Relaxed structures: BaPdGe3

The outermost plane of Pd on both faces of a (100) film of BaPdGe3 was replaced by Ni, Rh or Pt. The film has 20 atoms in its cell. They relaxed, at the in-plane lattice that an earlier step gave it.

A (100) film of BaPdGe3, about 9 Å thick, relaxed in PBEsol:
20
Lattice="4.5334 0 0 0 10.2729 0 0 0 19.801" pbc="T T F"
Ge 0 2.563 6.443
Ba 2.267 5.106 6.425
Ge 2.267 1.106 6.553
Ge 0 7.743 6.558
Pd 2.267 8.867 6.685
Ge 0 6.175 8.684
Ba 0 0.006 8.83
Ge 2.267 2.515 8.758
Pd 0 3.616 8.756
Ge 2.267 7.621 8.775
Ge 0 2.484 11.027
Ba 2.267 5.143 10.971
Ge 0 7.651 11.043
Pd 2.267 8.752 11.045
Ge 2.267 1.039 11.117
Pd 0 3.731 13.117
Ge 2.267 2.606 13.243
Ge 0 6.242 13.248
Ge 2.267 7.7 13.358
Ba 0 10.243 13.376

A (100) film of BaPdGe3, about 9 Å thick, relaxed in r2SCAN:
20
Lattice="4.5334 0 0 0 10.2729 0 0 0 19.801" pbc="T T F"
Ba 2.267 5.096 6.314
Ge 0 2.567 6.371
Ge 2.267 1.127 6.528
Ge 0 7.731 6.501
Pd 2.267 8.862 6.646
Ge 0 6.192 8.637
Ge 2.267 2.519 8.729
Pd 0 3.603 8.727
Ba 0 -0.001 8.828
Ge 2.267 7.622 8.752
Ge 0 2.486 11.049
Ba 2.267 5.135 10.973
Ge 0 7.655 11.072
Pd 2.267 8.739 11.074
Ge 2.267 1.055 11.164
Pd 0 3.726 13.155
Ge 2.267 2.595 13.3
Ge 0 6.263 13.273
Ge 2.267 7.704 13.43
Ba 0 10.232 13.487

A (100) film of BaPdGe3, about 9 Å thick, with Ni for the outermost Pd, relaxed in PBEsol:
20
Lattice="4.5334 0 0 0 10.2729 0 0 0 19.9515" pbc="T T F"
Ge 0 2.48 6.529
Ba 2.267 5.147 6.5
Ge 2.267 0.947 6.679
Ge 0 7.875 6.686
Ni 2.267 8.856 6.873
Ge 2.267 2.494 8.804
Pd 0 3.619 8.798
Ge 0 6.197 8.752
Ge 2.267 7.689 8.831
Ba 0 0.014 8.964
Ba 2.267 5.15 10.988
Ge 0 2.553 11.121
Ge 0 7.631 11.147
Ge 2.267 1.06 11.199
Pd 2.267 8.755 11.154
Ni 0 3.719 13.078
Ge 2.267 2.739 13.266
Ge 0 6.084 13.273
Ge 2.267 7.616 13.422
Ba 0 0.01 13.451

A (100) film of BaPdGe3, about 9 Å thick, with Ni for the outermost Pd, relaxed in r2SCAN:
20
Lattice="4.5334 0 0 0 10.2729 0 0 0 19.9515" pbc="T T F"
Ba 2.267 5.137 6.396
Ge 0 2.484 6.465
Ge 2.267 0.966 6.649
Ge 0 7.862 6.631
Ni 2.267 8.856 6.841
Ge 0 6.215 8.708
Ge 2.267 2.496 8.773
Pd 0 3.607 8.771
Ge 2.267 7.688 8.8
Ba 0 0.007 8.964
Ba 2.267 5.144 10.988
Ge 2.267 1.079 11.244
Ge 0 2.551 11.151
Ge 0 7.632 11.179
Pd 2.267 8.743 11.181
Ni 0 3.72 13.11
Ge 2.267 2.726 13.321
Ge 0 6.102 13.302
Ge 2.267 7.62 13.487
Ba 0 0.001 13.556

A (100) film of BaPdGe3, about 9 Å thick, with Rh for the outermost Pd, relaxed in PBEsol:
20
Lattice="4.5334 0 0 0 10.2729 0 0 0 19.9515" pbc="T T F"
Ba 2.267 5.113 6.523
Ge 0 2.477 6.551
Ge 0 7.863 6.625
Ge 2.267 1 6.68
Rh 2.267 8.824 6.736
Ge 2.267 2.533 8.84
Pd 0 3.641 8.817
Ge 0 6.2 8.751
Ge 2.267 7.65 8.828
Ba 0 0.016 8.94
Ba 2.267 5.153 11.011
Ge 0 2.514 11.124
Ge 0 7.669 11.112
Pd 2.267 8.777 11.134
Ge 2.267 1.064 11.2
Rh 0 3.688 13.215
Ge 2.267 2.727 13.327
Ge 0 6.137 13.271
Ge 2.267 7.613 13.4
Ba 0 10.25 13.429

A (100) film of BaPdGe3, about 9 Å thick, with Rh for the outermost Pd, relaxed in r2SCAN:
20
Lattice="4.5334 0 0 0 10.2729 0 0 0 19.9515" pbc="T T F"
Ba 2.267 5.093 6.41
Ge 0 2.468 6.481
Ge 0 7.85 6.536
Ge 2.267 1.019 6.654
Rh 2.267 8.826 6.693
Ge 0 6.231 8.704
Ge 2.267 2.534 8.814
Pd 0 3.631 8.785
Ge 2.267 7.656 8.794
Ba 0 0.009 8.941
Ba 2.267 5.146 11.011
Ge 0 7.67 11.137
Ge 2.267 1.094 11.247
Ge 0 2.52 11.157
Pd 2.267 8.767 11.166
Rh 0 3.69 13.259
Ge 0 6.156 13.298
Ge 2.267 2.714 13.416
Ge 2.267 7.605 13.471
Ba 0 10.229 13.542

A (100) film of BaPdGe3, about 9 Å thick, with Pt for the outermost Pd, relaxed in PBEsol:
20
Lattice="4.5334 0 0 0 10.2729 0 0 0 19.9515" pbc="T T F"
Ge 0 2.529 6.507
Ba 2.267 5.152 6.502
Ge 2.267 1.058 6.591
Ge 0 7.798 6.564
Pt 2.267 8.868 6.805
Ge 2.267 2.503 8.807
Pd 0 3.619 8.797
Ge 0 6.186 8.759
Ge 2.267 7.611 8.893
Ba 0 10.267 8.91
Ba 2.267 5.13 11.042
Ge 0 2.474 11.059
Ge 0 7.64 11.144
Ge 2.267 1.05 11.192
Pd 2.267 8.756 11.155
Pt 0 3.731 13.146
Ba 0 0.016 13.449
Ge 2.267 2.661 13.387
Ge 0 6.194 13.361
Ge 2.267 7.666 13.444

A (100) film of BaPdGe3, about 9 Å thick, with Pt for the outermost Pd, relaxed in r2SCAN:
20
Lattice="4.5334 0 0 0 10.2729 0 0 0 19.9515" pbc="T T F"
Ge 0 2.53 6.439
Ba 2.267 5.139 6.392
Ge 0 7.798 6.503
Ge 2.267 1.069 6.56
Pt 2.267 8.866 6.769
Ge 0 6.205 8.712
Ge 2.267 2.504 8.775
Pd 0 3.606 8.77
Ge 2.267 7.613 8.866
Ba 0 10.261 8.912
Ba 2.267 5.125 11.039
Ge 0 2.477 11.085
Ge 2.267 1.068 11.239
Ge 0 7.641 11.177
Pd 2.267 8.742 11.182
Pt 0 3.73 13.183
Ge 2.267 2.661 13.449
Ge 0 6.205 13.391
Ge 2.267 7.666 13.512
Ba 0 0.002 13.559
